Relaxed structures: B6PAs3Sb2

One point defect at a time was put into B6PAs3Sb2: P vacancy; As vacancy (site 3 of 3); O interstitial. The perfect cell has 48 atoms. Its lattice was held, and the atoms relaxed.

B6PAs3Sb2 (P3m1), relaxed in PBEsol:
{"group": "P3m1", "cell": {"a": 3.457, "c": 16.947}, "sites": [["As", "1a", 0, 0, 0.166], ["As", "1b", "1/3", "2/3", 0.0045], ["As", "1c", "2/3", "1/3", 0.843], ["B", "1a", 0, 0, 0.0441], ["B", "1a", 0, 0, 0.5406], ["B", "1b", "1/3", "2/3", 0.3562], ["B", "1b", "1/3", "2/3", 0.8826], ["B", "1c", "2/3", "1/3", 0.206], ["B", "1c", "2/3", "1/3", 0.7225], ["P", "1c", "2/3", "1/3", 0.3211], ["Sb", "1a", 0, 0, 0.6725], ["Sb", "1b", "1/3", "2/3", 0.4908]]}

A neutral P vacancy in B6PAs3Sb2 (P3m1), 48-atom cell, spin-polarized, relaxed in r2SCAN (doubtful: the cell, or its vacuum, may be too small for this result):
{"group": "P3m1", "cell": {"a": 6.944, "c": 17.013}, "sites": [["As", "1a", 0, 0, 0.1583], ["As", "1b", "1/3", "2/3", 0.9964], ["As", "1c", "2/3", "1/3", 0.8358], ["As", "3d", 0.0024, 0.5012, 0.1571], ["As", "3d", 0.1654, 0.3308, 0.8353], ["As", "3d", 0.3329, 0.1664, 0.9966], ["B", "1a", 0, 0, 0.2791], ["B", "1a", 0, 0, 0.8042], ["B", "1b", "1/3", "2/3", 0.117], ["B", "1b", "1/3", "2/3", 0.6433], ["B", "1c", "2/3", "1/3", 0.4485], ["B", "1c", "2/3", "1/3", 0.9576], ["B", "3d", 0.0033, 0.5017, 0.2772], ["B", "3d", 0.1668, 0.3335, 0.4619], ["B", "3d", 0.1673, 0.3345, 0.9573], ["B", "3d", 0.3332, 0.1666, 0.1184], ["B", "3d", 0.4796, 0.2398, 0.6317], ["B", "3d", 0.5002, 0.0004, 0.7966], ["P", "3d", 0.0054, 0.5027, 0.6829], ["Sb", "1b", "1/3", "2/3", 0.5101], ["Sb", "1c", "2/3", "1/3", 0.3211], ["Sb", "3d", 0.1668, 0.3335, 0.3285], ["Sb", "3d", 0.3439, 0.172, 0.5065]]}

A neutral P vacancy in B6PAs3Sb2 (P3m1), 48-atom cell, spin-polarized, relaxed in PBEsol (doubtful: the cell, or its vacuum, may be too small for this result):
{"group": "P3m1", "cell": {"a": 6.913, "c": 16.947}, "sites": [["As", "1a", 0, 0, 0.1581], ["As", "1b", "1/3", "2/3", 0.9961], ["As", "1c", "2/3", "1/3", 0.8354], ["As", "3d", 0.0025, 0.5013, 0.1568], ["As", "3d", 0.1654, 0.3308, 0.8352], ["As", "3d", 0.3329, 0.1664, 0.9963], ["B", "1a", 0, 0, 0.2789], ["B", "1a", 0, 0, 0.8046], ["B", "1b", "1/3", "2/3", 0.1169], ["B", "1b", "1/3", "2/3", 0.6438], ["B", "1c", "2/3", "1/3", 0.4483], ["B", "1c", "2/3", "1/3", 0.9574], ["B", "3d", 0.0038, 0.5019, 0.277], ["B", "3d", 0.1667, 0.3334, 0.462], ["B", "3d", 0.1672, 0.3344, 0.9573], ["B", "3d", 0.3333, 0.1666, 0.1183], ["B", "3d", 0.4808, 0.2404, 0.6318], ["B", "3d", 0.5001, 0.0001, 0.7966], ["P", "3d", 0.007, 0.5035, 0.6829], ["Sb", "1b", "1/3", "2/3", 0.5106], ["Sb", "1c", "2/3", "1/3", 0.3208], ["Sb", "3d", 0.1667, 0.3335, 0.3288], ["Sb", "3d", 0.3442, 0.1721, 0.5068]]}

A neutral As vacancy (site 3 of 3) in B6PAs3Sb2 (P3m1), 48-atom cell, relaxed in r2SCAN:
{"group": "P3m1", "cell": {"a": 6.944, "c": 17.013}, "sites": [["As", "1b", "1/3", "2/3", 0.1559], ["As", "1c", "2/3", "1/3", 0.9963], ["As", "3d", 0.0014, 0.5007, 0.8365], ["As", "3d", 0.1654, 0.3307, 0.9942], ["As", "3d", 0.3329, 0.1665, 0.157], ["B", "1a", 0, 0, 0.4599], ["B", "1a", 0, 0, 0.9613], ["B", "1b", "1/3", "2/3", 0.2764], ["B", "1b", "1/3", "2/3", 0.7944], ["B", "1c", "2/3", "1/3", 0.1179], ["B", "1c", "2/3", "1/3", 0.64], ["B", "3d", 0.0016, 0.5008, 0.4585], ["B", "3d", 0.1664, 0.3328, 0.1171], ["B", "3d", 0.167, 0.334, 0.6447], ["B", "3d", 0.3329, 0.1665, 0.2777], ["B", "3d", 0.3768, 0.1884, 0.7918], ["B", "3d", 0.5002, 0.0004, 0.9572], ["P", "1b", "1/3", "2/3", 0.6798], ["P", "3d", 0.335, 0.1675, 0.6798], ["Sb", "1a", 0, 0, 0.3276], ["Sb", "1c", "2/3", "1/3", 0.5056], ["Sb", "3d", 0.001, 0.5005, 0.3265], ["Sb", "3d", 0.1668, 0.3337, 0.5091]]}

A neutral As vacancy (site 3 of 3) in B6PAs3Sb2 (P3m1), 48-atom cell, relaxed in PBEsol:
{"group": "P3m1", "cell": {"a": 6.913, "c": 16.947}, "sites": [["As", "1b", "1/3", "2/3", 0.1553], ["As", "1c", "2/3", "1/3", 0.9961], ["As", "3d", 0.002, 0.501, 0.8366], ["As", "3d", 0.1652, 0.3305, 0.9938], ["As", "3d", 0.3329, 0.1664, 0.1566], ["B", "1a", 0, 0, 0.46], ["B", "1a", 0, 0, 0.9595], ["B", "1b", "1/3", "2/3", 0.2759], ["B", "1b", "1/3", "2/3", 0.7946], ["B", "1c", "2/3", "1/3", 0.1177], ["B", "1c", "2/3", "1/3", 0.6409], ["B", "3d", 0.0017, 0.5008, 0.4585], ["B", "3d", 0.1663, 0.3325, 0.1168], ["B", "3d", 0.1669, 0.3338, 0.6451], ["B", "3d", 0.3329, 0.1664, 0.2773], ["B", "3d", 0.3744, 0.1872, 0.7923], ["B", "3d", 0.5, 0.0001, 0.9573], ["P", "1b", "1/3", "2/3", 0.6799], ["P", "3d", 0.3347, 0.1674, 0.6799], ["Sb", "1a", 0, 0, 0.3279], ["Sb", "1c", "2/3", "1/3", 0.5063], ["Sb", "3d", 0.0011, 0.5005, 0.3267], ["Sb", "3d", 0.1669, 0.3337, 0.5098]]}

A neutral O interstitial in B6PAs3Sb2 (P3m1), 48-atom cell, relaxed in r2SCAN:
49
Lattice="6.944 0 0 -3.472 6.0137 0 0 0 17.0126" pbc="T T T"
B 1.745 2.996 2.021
B 5.217 2.987 2.003
B -3.463 5.999 2.018
B 0.009 5.999 2.018
As 0.008 1.987 2.693
As 3.481 1.987 2.693
As -1.727 4.976 2.672
As 1.745 4.995 2.698
B 0.014 1.957 4.743
B 3.476 1.957 4.743
B -1.727 4.925 4.703
B 1.745 4.975 4.748
Sb 1.745 0.9 5.527
Sb 5.217 0.964 5.591
Sb 0.014 3.961 5.589
Sb 3.476 3.96 5.589
B 1.745 0.763 7.737
B 5.217 0.953 7.838
B 0.041 3.907 7.845
B 3.449 3.907 7.845
Sb 1.745 2.747 8.53
Sb 5.217 2.96 8.675
Sb 0.043 5.922 8.693
Sb 3.447 5.921 8.693
O 1.736 4.163 10.728
B 1.744 2.758 10.807
B 0.01 0.158 11.016
B 3.479 0.162 11.016
B -1.727 3.064 10.963
P 0.02 2.047 11.572
P 3.469 2.051 11.572
P -1.727 5.094 11.596
P 1.744 5.434 11.655
B 0.022 2.062 13.53
B 3.468 2.063 13.53
B -1.727 5.06 13.541
B 1.745 5.091 13.548
As 1.745 1.047 14.224
As 5.217 1.083 14.234
As 0.013 4.063 14.211
As 3.477 4.063 14.211
B 1.745 1.023 16.291
B 5.217 1.027 16.295
B 0.013 4.031 16.282
B 3.476 4.032 16.282
As 0.008 0.016 16.962
As 3.482 0.016 16.962
As -1.727 3.023 16.952
As 1.745 3.022 16.962
